Relaxed structures: MgZrN2

Biaxial strain was applied to MgZrN2 in the (0001) plane. Positive strain is tensile. Indices refer to the conventional cell of the ordered crystal (R-3m). On the cubic axes of the simpler crystal in which Mg and Zr aren't told apart, (0001) is of the type {111}. The atoms and the rest of the lattice relaxed, so that the only stress is the imposed one.

MgZrN2 (R-3m), relaxed in r2SCAN+rVV10 (VASP):
{"group": "R-3m", "cell": {"a": 3.208, "c": 15.332}, "sites": [["Mg", "3a", 0, 0, 0], ["N", "6c", 0, 0, 0.2465], ["Zr", "3b", 0, 0, 0.5]]}

MgZrN2 (R-3m), -1% biaxial strain in the (0001) plane, relaxed in r2SCAN (VASP):
{"group": "R-3m", "cell": {"a": 3.18, "c": 15.424}, "sites": [["Mg", "3a", 0, 0, 0], ["N", "6c", 0, 0, 0.2467], ["Zr", "3b", 0, 0, 0.5]]}

MgZrN2 (R-3m), -1% biaxial strain in the (0001) plane, relaxed in PBEsol (VASP):
{"group": "R-3m", "cell": {"a": 3.168, "c": 15.369}, "sites": [["Mg", "3a", 0, 0, 0], ["N", "6c", 0, 0, 0.2465], ["Zr", "3b", 0, 0, 0.5]]}

MgZrN2 (R-3m), -1% biaxial strain in the (0001) plane, relaxed in r2SCAN+rVV10 (VASP):
{"group": "R-3m", "cell": {"a": 3.175, "c": 15.39}, "sites": [["Mg", "3a", 0, 0, 0], ["N", "6c", 0, 0, 0.2469], ["Zr", "3b", 0, 0, 0.5]]}

MgZrN2 (R-3m), -2% biaxial strain in the (0001) plane, relaxed in r2SCAN (VASP):
{"group": "R-3m", "cell": {"a": 3.148, "c": 15.482}, "sites": [["Mg", "3a", 0, 0, 0], ["N", "6c", 0, 0, 0.247], ["Zr", "3b", 0, 0, 0.5]]}

MgZrN2 (R-3m), -2% biaxial strain in the (0001) plane, relaxed in PBEsol (VASP):
{"group": "R-3m", "cell": {"a": 3.136, "c": 15.434}, "sites": [["Mg", "3a", 0, 0, 0], ["N", "6c", 0, 0, 0.2468], ["Zr", "3b", 0, 0, 0.5]]}

MgZrN2 (R-3m), -2% biaxial strain in the (0001) plane, relaxed in r2SCAN+rVV10 (VASP):
{"group": "R-3m", "cell": {"a": 3.143, "c": 15.45}, "sites": [["Mg", "3a", 0, 0, 0], ["N", "6c", 0, 0, 0.2472], ["Zr", "3b", 0, 0, 0.5]]}

MgZrN2 (R-3m), -3% biaxial strain in the (0001) plane, relaxed in r2SCAN (VASP):
{"group": "R-3m", "cell": {"a": 3.116, "c": 15.542}, "sites": [["Mg", "3a", 0, 0, 0], ["N", "6c", 0, 0, 0.2474], ["Zr", "3b", 0, 0, 0.5]]}

MgZrN2 (R-3m), -3% biaxial strain in the (0001) plane, relaxed in PBEsol (VASP):
{"group": "R-3m", "cell": {"a": 3.104, "c": 15.499}, "sites": [["Mg", "3a", 0, 0, 0], ["N", "6c", 0, 0, 0.2472], ["Zr", "3b", 0, 0, 0.5]]}

MgZrN2 (R-3m), -3% biaxial strain in the (0001) plane, relaxed in r2SCAN+rVV10 (VASP):
{"group": "R-3m", "cell": {"a": 3.111, "c": 15.511}, "sites": [["Mg", "3a", 0, 0, 0], ["N", "6c", 0, 0, 0.2475], ["Zr", "3b", 0, 0, 0.5]]}

MgZrN2 (R-3m), -3% biaxial strain in the (0001) plane, other dimensions held, relaxed in r2SCAN (VASP):
{"group": "R-3m", "cell": {"a": 3.116, "c": 15.367}, "sites": [["Mg", "3a", 0, 0, 0], ["N", "6c", 0, 0, 0.2477], ["Zr", "3b", 0, 0, 0.5]]}

MgZrN2 (R-3m), -3% biaxial strain in the (0001) plane, other dimensions held, relaxed in PBEsol (VASP):
{"group": "R-3m", "cell": {"a": 3.104, "c": 15.306}, "sites": [["Mg", "3a", 0, 0, 0], ["N", "6c", 0, 0, 0.2476], ["Zr", "3b", 0, 0, 0.5]]}

MgZrN2 (R-3m), -3% biaxial strain in the (0001) plane, other dimensions held, relaxed in r2SCAN+rVV10 (VASP):
{"group": "R-3m", "cell": {"a": 3.111, "c": 15.332}, "sites": [["Mg", "3a", 0, 0, 0], ["N", "6c", 0, 0, 0.2479], ["Zr", "3b", 0, 0, 0.5]]}
